Crystal record: V6Ni7Ga16 (Fm-3m)

The starting structure is that of Sc6Ni7Al16 (Fm-3m), with Sc replaced by V, and Al replaced by Ga.

Method
VASP relaxed the atoms and the lattice in PBE, with PBE PAW potentials (V_pv, Ni_pv, Ga_d), a 520 eV cutoff, Gaussian smearing of 0.1 eV and 4×4×4 k-points along the computed cell's own vectors. The spins are collinear and spin–orbit coupling is left out, so no moment has an orbital part. An atom's moment is the part within a sphere round it, so the atoms' moments needn't add up to the cell's. In a test, such moments on V to Ni lay typically 0.2 to 0.4 μB from measured ordered moments. In a test, a search of spin orders like the one below ended with antiparallel spins for three in four known antiferromagnets, and with parallel ones for seven in eight ferromagnets.

Computing times, on virtual CPUs of a shared Intel Xeon server
Method | k-points | Work | Runs | Total CPU time
PBE (VASP) | 4×4×4 | 1 cell of 29 atoms, relaxed | 9 | 20 h
A total includes any relaxation, mostly from another method's geometry, and further runs for band edges, spin states, other properties or references, whose cells and meshes can differ.

The PBE formation energy is against the pure elements, each relaxed by the same method, and has no fitted corrections. In a test on known compounds, such values lay typically 0.05 eV per atom from measured enthalpies, and over 0.18 in one case of ten. It doesn't show whether the crystal is stable against other compounds.

Structure
The crystal is cubic, Fm-3m (No. 225), with a = 11.806 Å. These and the sites are of the conventional cell, and the computed one has 29 atoms.

Element | Site | Position | Spin moment in PBE (μB)
V | 24e | 0, 0, 0.2615 | 1.22
Ni | 4a | 0, 0, 0 | −0.04
Ni | 24d | 0, 1/4, 1/4 | 0.01
Ga | 32f | 0.1275, 0.1275, 0.1275 | −0.01
Ga | 32f | 0.1373, 0.1373, 0.3627 | −0.03

Results
Net spin moment of the 29-atom cell: PBE gives 7.46 μB
Formation energy: PBE gives −0.217 eV/atom
Volume: PBE gives 14.19 Å³ per atom

In PBE the state given has parallel spins, and no gap or one of under 0.1 eV. Its spins started with sizes of 2.5 μB on V and 1.5 μB on Ni. The crystal was first relaxed from a start with parallel spins, and two other patterns of signs were then tried at that geometry. The first state is the one given. The nearest other had antiparallel spins that don't cancel, with a net moment of 5.73 μB for this cell, and lay 14 meV per atom of V above it. An order that wasn't tried may lie lower. The relaxation kept the symmetry of the atoms and their starting spins. Any distortions of under 0.02 Å were then averaged out.